Relaxed structures: Zn5SeTe4

In Zn5SeTe4, a fraction x of the Zn atoms was replaced by Hg. Every composition used one cell of 10 atoms with 5 of these sites, and the atoms and the lattice relaxed.

Zn5SeTe4 (I-4), relaxed in r2SCAN (VASP):
{"group": "I-4", "cell": {"a": 9.522, "c": 6.022}, "sites": [["Se", "2c", 0, 0.5, 0.25], ["Te", "8g", 0.101, 0.7965, 0.7496], ["Zn", "2b", 0, 0, 0.5], ["Zn", "8g", 0.0943, 0.3082, 0.0149]]}

Zn4HgSeTe4 (P1), relaxed in PBEsol (Quantum ESPRESSO):
10
Lattice="-4.7834 4.7858 3.0313 4.7831 -4.7939 3.0435 4.7979 4.8084 -3.0441" pbc="T T T"
Te 3.831 2.86 -1.528
Zn 0.882 6.646 -0.113
Zn 4.805 4.768 -0.01
Zn 2.979 0.965 0.088
Se 4.845 0.098 1.425
Te 2.787 5.664 1.405
Te 1.058 1.897 1.618
Hg 3.861 -1.872 2.958
Zn 1.868 3.893 3.125
Te 1.861 -0.908 4.665

Zn2Hg3SeTe4 (C2), relaxed in PBEsol (Quantum ESPRESSO):
{"group": "C2", "cell": {"a": 13.885, "b": 6.267, "c": 9.851, "beta": 134.58}, "sites": [["Hg", "2a", 0, 0.5032, 0], ["Hg", "4c", 0.0914, 0.0143, 0.7843], ["Se", "2b", 0, 0.2788, 0.5], ["Te", "4c", 0.117, 0.7496, 0.3228], ["Te", "4c", 0.2099, 0.2343, 0.1191], ["Zn", "4c", 0.1878, 0.4857, 0.5895]]}

ZnHg4SeTe4 (P1), relaxed in PBEsol (Quantum ESPRESSO):
10
Lattice="-5.0017 5.0078 3.1703 5.0108 -5.0095 3.1872 5.0164 5.0241 -3.173" pbc="T T T"
Te 3.912 3.048 -1.694
Hg 0.986 6.927 -0.095
Hg 4.975 5.014 0.003
Hg 3.086 1.017 0.081
Se 5.101 -0.051 1.504
Te 1.073 2.126 1.705
Te 2.919 5.935 1.696
Hg 4.118 -1.969 3.091
Zn 1.91 4.073 3.288
Te 2.057 -1 4.76

Hg5SeTe4 (I-4), relaxed in r2SCAN (VASP):
{"group": "I-4", "cell": {"a": 10.272, "c": 6.505}, "sites": [["Hg", "2b", 0, 0, 0.5], ["Hg", "8g", 0.0954, 0.305, 0.0148], ["Se", "2c", 0, 0.5, 0.25], ["Te", "8g", 0.1003, 0.7962, 0.7486]]}
